Computed properties of BaCuZnSn (R3m)

This crystal was built from BaCuZnAl (R3m) by replacing Al by Sn.

Structure relaxed by r2SCAN in our DFT code. Relaxed separately: the hybrid HSE06 (our DFT code), PBEsol (our DFT code) and the machine-learned potential SevenNet-0.

Computing times, on virtual CPUs of a shared Intel Xeon server
Method | k-points | One run
r2SCAN (our DFT code) | 9×9×9 | 3.3 min on 1 CPU
r2SCAN (GPAW) | 9×9×9 | not given
PBEsol (our DFT code) | 9×9×9 | 2.9 min on 1 CPU
TM (VASP) | 9×9×9 | not given
r2SCAN+SOC (our DFT code) | 9×9×9 | 3.3 min on 2 CPUs
HSE03 (our DFT code) | 7×7×7 | 2.2 min on 4 CPUs
HSE06 (our DFT code) | 7×7×7 | 1.8 min on 4 CPUs
SevenNet-0 | n/a | under 1 s on 1 CPU
One run is the wall time to compute the 4-atom cell from scratch, at fixed geometry with those k-points, plus any analysis of its bands, orbitals and charges, which differs between methods.

The Fermi velocity is from interpolated bands, which at times puts it 10 to 20% too low. HSE06 tends to make a metal's bands too wide and its moments too large, so a GGA is often nearer to measurement. The density of states is a broadened average over interpolated bands, and can be 20% or more from the value at the Fermi level itself.

{"space_group": "R3m (No. 160, hexagonal axes)", "abc_angstrom": [4.508, 4.508, 17.775], "angles": [90, 90, 120], "sites": [["Sn", "3a", 0, 0, 0.5218], ["Cu", "3a", 0, 0, 0.1862], ["Zn", "3a", 0, 0, 0.7949], ["Ba", "3a", 0, 0, 0.0025]]}

At 0 K, r2SCAN finds no imaginary vibration at the zone centre.

Property | r2SCAN | HSE06 | PBEsol | SevenNet-0
Formation energy (eV/atom) | −0.289 | −0.294 | −0.262 | −0.316
Volume per atom (Å³) | 26.07 | 26.39 | 25.10 | 26.14
Bulk modulus (GPa) | n/a | n/a | 47 | 43
Density of states at E_F (states/eV per atom) | 0.56 | 0.54 | 0.59 | n/a
Shear modulus (GPa) | n/a | n/a | 18 | 10
Debye temperature from elasticity (K) | n/a | n/a | 190 | 142
Highest phonon at Γ (cm⁻¹) | 186 | 169 | 192 | 149
Mean Fermi velocity (10⁵ m/s) | 4.7 | 5.1 | 4.5 | n/a

It has no band gap in r2SCAN. It has none in HSE03 or HSE06 either.